Relaxed structures: KB6

In KB6, one B atom in 24 was replaced by S, Cl or Se. All runs used one cell of 28 atoms, in which the atoms and the lattice relaxed.

S substituting for B in KB6 (Pm-3m), 1 in 24, relaxed in r2SCAN (VASP):
{"group": "I4mm", "cell": {"a": 8.496, "c": 8.502}, "sites": [["B", "2a", 0, 0, 0.1474], ["B", "2a", 0, 0, 0.3505], ["B", "2a", 0, 0, 0.6255], ["B", "4b", 0, 0.5, 0.1493], ["B", "4b", 0, 0.5, 0.3505], ["B", "8d", 0, 0.1519, 0.4932], ["B", "8d", 0, 0.1568, 0.0156], ["B", "8d", 0, 0.3515, 0.4986], ["B", "8d", 0, 0.3549, 0.0005], ["K", "8c", 0.2491, 0.2491, 0.2504], ["S", "2a", 0, 0, 0.844]]}

S substituting for B in KB6 (Pm-3m), 1 in 24, relaxed in PBEsol (VASP):
{"group": "I4mm", "cell": {"a": 8.479, "c": 8.48}, "sites": [["B", "2a", 0, 0, 0.1475], ["B", "2a", 0, 0, 0.3502], ["B", "2a", 0, 0, 0.6264], ["B", "4b", 0, 0.5, 0.1494], ["B", "4b", 0, 0.5, 0.3503], ["B", "8d", 0, 0.152, 0.4932], ["B", "8d", 0, 0.1568, 0.0157], ["B", "8d", 0, 0.3514, 0.4987], ["B", "8d", 0, 0.3547, 0.0003], ["K", "8c", 0.2486, 0.2486, 0.2503], ["S", "2a", 0, 0, 0.8438]]}

Cl substituting for B in KB6 (Pm-3m), 1 in 24, relaxed in r2SCAN (VASP):
{"group": "I4mm", "cell": {"a": 8.513, "c": 8.67}, "sites": [["B", "2a", 0, 0, 0.1424], ["B", "2a", 0, 0, 0.3433], ["B", "2a", 0, 0, 0.6016], ["B", "4b", 0, 0.5, 0.1507], ["B", "4b", 0, 0.5, 0.3541], ["B", "8d", 0, 0.1524, 0.4805], ["B", "8d", 0, 0.1636, 0.0385], ["B", "8d", 0, 0.3515, 0.4961], ["B", "8d", 0, 0.3557, 0.0044], ["Cl", "2a", 0, 0, 0.8102], ["K", "8c", 0.2432, 0.2432, 0.7537]]}

Cl substituting for B in KB6 (Pm-3m), 1 in 24, relaxed in PBEsol (VASP):
{"group": "I4mm", "cell": {"a": 8.492, "c": 8.618}, "sites": [["B", "2a", 0, 0, 0.1439], ["B", "2a", 0, 0, 0.3441], ["B", "2a", 0, 0, 0.6054], ["B", "4b", 0, 0.5, 0.1505], ["B", "4b", 0, 0.5, 0.3532], ["B", "8d", 0, 0.1526, 0.4822], ["B", "8d", 0, 0.1626, 0.0358], ["B", "8d", 0, 0.3515, 0.4966], ["B", "8d", 0, 0.3553, 0.0033], ["Cl", "2a", 0, 0, 0.8147], ["K", "8c", 0.2447, 0.2447, 0.7532]]}

Se substituting for B in KB6 (Pm-3m), 1 in 24, relaxed in r2SCAN (VASP):
{"group": "I4mm", "cell": {"a": 8.521, "c": 8.641}, "sites": [["B", "2a", 0, 0, 0.148], ["B", "2a", 0, 0, 0.3472], ["B", "2a", 0, 0, 0.611], ["B", "4b", 0, 0.5, 0.1506], ["B", "4b", 0, 0.5, 0.3529], ["B", "8d", 0, 0.1527, 0.4871], ["B", "8d", 0, 0.1587, 0.0224], ["B", "8d", 0, 0.3517, 0.4983], ["B", "8d", 0, 0.3554, 0.0042], ["K", "8c", 0.2488, 0.2488, 0.2505], ["Se", "2a", 0, 0, 0.8371]]}

Se substituting for B in KB6 (Pm-3m), 1 in 24, relaxed in PBEsol (VASP):
{"group": "I4mm", "cell": {"a": 8.504, "c": 8.617}, "sites": [["B", "2a", 0, 0, 0.148], ["B", "2a", 0, 0, 0.3468], ["B", "2a", 0, 0, 0.6117], ["B", "4b", 0, 0.5, 0.1508], ["B", "4b", 0, 0.5, 0.3527], ["B", "8d", 0, 0.1528, 0.487], ["B", "8d", 0, 0.1587, 0.0225], ["B", "8d", 0, 0.3517, 0.4986], ["B", "8d", 0, 0.3552, 0.0039], ["K", "8c", 0.2482, 0.2482, 0.2505], ["Se", "2a", 0, 0, 0.8368]]}
